Computed properties of ZrNbSiC (P63mc)

This crystal was built from ZrNbAlC (P63mc) by replacing Al by Si.

Method
Our DFT code relaxed the cell in r2SCAN, with our DFT code's soft PAW datasets, plane waves to 500 eV, Gaussian smearing of 0.1 eV. A copy was also relaxed with the hybrid HSE06 (our DFT code) and PBEsol (our DFT code).

Computing times, on virtual CPUs of a shared AMD EPYC server
Method | k-points | One run
r2SCAN (our DFT code) | 12×12×3 | 44 s on 1 CPU
PBEsol (our DFT code) | 12×12×3 | 23 s on 1 CPU
r2SCAN+SOC (our DFT code) | 12×12×3 | 71 s on 1 CPU
r2SCAN-L (VASP) | 12×12×3 | not given
HSE06 (our DFT code) | 10×10×3 | 52 s on 4 CPUs
HSEsol+SOC (our DFT code) | 10×10×3 | 3.1 min on 12 CPUs
PBEsol+DMFT (w2dynamics) | 14×14×4 | not given
One run is the wall time to compute the 8-atom cell from scratch, at fixed geometry with those k-points, plus any analysis of its bands, orbitals and charges, which differs between methods. DMFT's k-points and times are for primitive cells, which can have fewer atoms, and one run covers its bands and all the iterations of its loop.

The formation energy's elemental references include diamond-cubic C. The resistivity is only the part that phonons cause in a perfect, ordered crystal, by the Boltzmann equation with harmonic phonons and no thermal expansion. In tests, half of 74 compounds measured 1.1 to 2 times r2SCAN's value, or 1.2 to 2.1 times PBEsol's, in part from their defects. A quarter measured more, carbides often several times as much, and a few about a third less than was computed. The mean over directions is the inverse of the mean conductivity, and is near a polycrystal's value. HSE06 tends to make a metal's bands too wide and its moments too large, so a GGA is often nearer to measurement.

Properties
Property | Method and value
Formation energy (eV/atom) | r2SCAN gives −0.743, HSE06 gives −0.774, PBEsol gives −0.749
Volume per atom (Å³) | r2SCAN gives 14.93, HSE06 gives 14.69, PBEsol gives 14.58
Resistivity from phonons at 300 K (mean over directions), in μΩ cm | r2SCAN gives 33.7, PBEsol gives 26.6
Bulk modulus (GPa) | PBEsol gives 189

It has no band gap in r2SCAN, and the states at the Fermi level are mainly Nb d and Zr d. It has none in HSE06 or HSEsol+SOC either. Dynamical mean-field theory (PBEsol+DMFT in w2dynamics; U = 3 eV and J = 0.48 eV on Nb d) describes the paramagnet at 600 K. Such results depend on U and J. The paramagnet is a Fermi liquid. It has a mass enhancement of 1.1 and no large unscreened d moment.

Stability
At 0 K, r2SCAN finds no imaginary vibration in a supercell of 400 atoms.

Structure
The crystal is hexagonal, P63mc (No. 186), with a = 3.239 Å, c = 13.143 Å. Its sites are C 2a (0, 0, 0.4058); Si 2b (2/3, 1/3, 0.1668); Zr 2b (1/3, 2/3, 0.0075); Nb 2b (1/3, 2/3, 0.3148).